Relaxed structures: TiReS2Te2

In TiReS2Te2 at 1 GPa, every Re atom was replaced by Ta or W. Each began in the structure of TiReS2Te2, and the atoms and the lattice relaxed at 1 GPa within its symmetry.

TiReS2Te2 (P-6m2), at 1 GPa, relaxed in r2SCAN+rVV10 (VASP):
{"group": "P-6m2", "cell": {"a": 3.434, "c": 12.872}, "sites": [["Re", "1d", "1/3", "2/3", 0.5], ["S", "2i", "2/3", "1/3", 0.3915], ["Te", "2h", "1/3", "2/3", 0.1456], ["Ti", "1e", "2/3", "1/3", 0]]}

TiTaS2Te2 (P-6m2), at 1 GPa, relaxed in r2SCAN+rVV10 (VASP):
{"group": "P-6m2", "cell": {"a": 3.446, "c": 13.116}, "sites": [["S", "2i", "2/3", "1/3", 0.3846], ["Ta", "1d", "1/3", "2/3", 0.5], ["Te", "2h", "1/3", "2/3", 0.1438], ["Ti", "1e", "2/3", "1/3", 0]]}

TiTaS2Te2 (P-6m2), at 1 GPa, relaxed in rev-vdW-DF2 (VASP):
{"group": "P-6m2", "cell": {"a": 3.407, "c": 13.067}, "sites": [["S", "2i", "2/3", "1/3", 0.3826], ["Ta", "1d", "1/3", "2/3", 0.5], ["Te", "2h", "1/3", "2/3", 0.1481], ["Ti", "1e", "2/3", "1/3", 0]]}

TiWS2Te2 (P-6m2), at 1 GPa, relaxed in r2SCAN+rVV10 (VASP):
{"group": "P-6m2", "cell": {"a": 3.31, "c": 13.511}, "sites": [["S", "2i", "2/3", "1/3", 0.3877], ["Te", "2h", "1/3", "2/3", 0.1464], ["Ti", "1e", "2/3", "1/3", 0], ["W", "1d", "1/3", "2/3", 0.5]]}

TiWS2Te2 (P-6m2), at 1 GPa, relaxed in rev-vdW-DF2 (VASP):
{"group": "P-6m2", "cell": {"a": 3.288, "c": 13.486}, "sites": [["S", "2i", "2/3", "1/3", 0.386], ["Te", "2h", "1/3", "2/3", 0.1495], ["Ti", "1e", "2/3", "1/3", 0], ["W", "1d", "1/3", "2/3", 0.5]]}
